Relaxed structures: CdZnO2

One point defect at a time was put into CdZnO2: Zn vacancy (site 1 of 2); Cd-on-Zn antisite (site 2 of 2). The perfect cell has 32 atoms. Its lattice was held, and the atoms relaxed.

A neutral Zn vacancy (site 1 of 2) in CdZnO2 (P3m1), 32-atom cell, spin-polarized, relaxed in PBEsol (VASP):
{"group": "P3m1", "cell": {"a": 6.768, "c": 11.253}, "sites": [["Cd", "1a", 0, 0, 0.2346], ["Cd", "1b", "1/3", "2/3", 0.5055], ["Cd", "3d", 0.3324, 0.1662, 0.5098], ["Cd", "3d", 0.5004, 0.0007, 0.2315], ["O", "1a", 0, 0, 0.0377], ["O", "1a", 0, 0, 0.579], ["O", "1b", "1/3", "2/3", 0.3137], ["O", "1b", "1/3", "2/3", 0.81], ["O", "3d", 0.0019, 0.5009, 0.0373], ["O", "3d", 0.0019, 0.501, 0.5881], ["O", "3d", 0.3351, 0.1675, 0.3155], ["O", "3d", 0.3709, 0.1855, 0.8152], ["Zn", "1b", "1/3", "2/3", 0.986], ["Zn", "3d", 0.0001, 0.5, 0.7618], ["Zn", "3d", 0.3304, 0.1652, 0.984]]}

A neutral Cd-on-Zn antisite (site 2 of 2) in CdZnO2 (P3m1), 32-atom cell, relaxed in PBEsol (VASP):
{"group": "P3m1", "cell": {"a": 6.768, "c": 11.253}, "sites": [["Cd", "1a", 0, 0, 0.5098], ["Cd", "1a", 0, 0, 0.9888], ["Cd", "1c", "2/3", "1/3", 0.2265], ["Cd", "3d", 0.1679, 0.3358, 0.2375], ["Cd", "3d", 0.5022, 0.0045, 0.507], ["O", "1a", 0, 0, 0.316], ["O", "1a", 0, 0, 0.7963], ["O", "1c", "2/3", "1/3", 0.0319], ["O", "1c", "2/3", "1/3", 0.5923], ["O", "3d", 0.0014, 0.5007, 0.8113], ["O", "3d", 0.1684, 0.3368, 0.5859], ["O", "3d", 0.1791, 0.3581, 0.0436], ["O", "3d", 0.5033, 0.0066, 0.3154], ["Zn", "1c", "2/3", "1/3", 0.7641], ["Zn", "3d", 0.0025, 0.5012, 0.9856], ["Zn", "3d", 0.1684, 0.3368, 0.7578]]}
